Relaxed structures: ZrGe2SiO8

The Si and Ge atoms of ZrGe2SiO8 were arranged in different patterns on the sites that they share. All patterns used one cell of 24 atoms with 6 of these sites, and the atoms and the lattice relaxed.

ZrGe2SiO8 (C2), C2 order with 100% unlike pairs, relaxed in PBEsol (Quantum ESPRESSO):
{"group": "C2", "cell": {"a": 7.389, "b": 7.338, "c": 7.456, "beta": 90.52}, "sites": [["Ge", "4c", 0.1816, 0.9995, 0.7719], ["O", "4c", 0.0381, 0.1812, 0.7242], ["O", "4c", 0.0526, 0.8071, 0.8264], ["O", "4c", 0.1692, 0.5499, 0.0519], ["O", "4c", 0.2078, 0.4635, 0.4319], ["Si", "2a", 0, 0.6831, 0], ["Zr", "2b", 0, 0.3142, 0.5]]}

ZrGe2SiO8 (P1), relaxed in PBEsol (Quantum ESPRESSO):
24
Lattice="0.0208 -7.3775 0.0017 7.4151 -0.021 0.0486 -3.6679 3.6975 7.423" pbc="T T T"
O 6.046 -4.056 0.35
O 2.529 -0.311 0.396
O 4.161 -2.192 1.339
O 0.377 -6.05 1.416
Ge 5.048 -3.656 1.735
Ge 1.412 -0.049 1.718
O 0.443 -1.459 2.03
O 3.935 -4.931 2.136
O -1.466 -3.423 3.174
O 2.218 0.23 3.248
Zr 0.093 -2.375 3.718
Zr 3.675 1.422 3.782
O 5.239 0.379 4.294
O 1.58 -3.48 4.357
O -0.263 -1.277 5.281
O 3.332 2.367 5.46
Ge -1.301 0.047 5.715
Si 2.383 -3.745 5.754
O 3.3 -2.432 6.097
O -0.331 1.432 6.174
O 1.333 3.313 6.976
O -2.332 -0.354 7.074
Si 0.086 2.371 7.439
Ge 3.728 -1.431 7.462

ZrGe2SiO8 (C2), C2 order with 50% unlike pairs, relaxed in PBEsol (Quantum ESPRESSO):
{"group": "C2", "cell": {"a": 16.496, "b": 7.398, "c": 7.418, "beta": 115.78}, "sites": [["Ge", "4c", 0.1331, 0.2503, 0.9471], ["Ge", "4c", 0.2495, 0.4368, 0.7395], ["O", "4c", 0.0336, 0.2018, 0.735], ["O", "4c", 0.0434, 0.7234, 0.247], ["O", "4c", 0.1071, 0.441, 0.0487], ["O", "4c", 0.1121, 0.9143, 0.571], ["O", "4c", 0.1554, 0.5653, 0.5892], ["O", "4c", 0.156, 0.0676, 0.1141], ["O", "4c", 0.2224, 0.7962, 0.4143], ["O", "4c", 0.2259, 0.2881, 0.895], ["Si", "4c", 0.1348, 0.7507, 0.4548], ["Zr", "2a", 0, 0.581, 0], ["Zr", "2b", 0, 0.0482, 0.5]]}
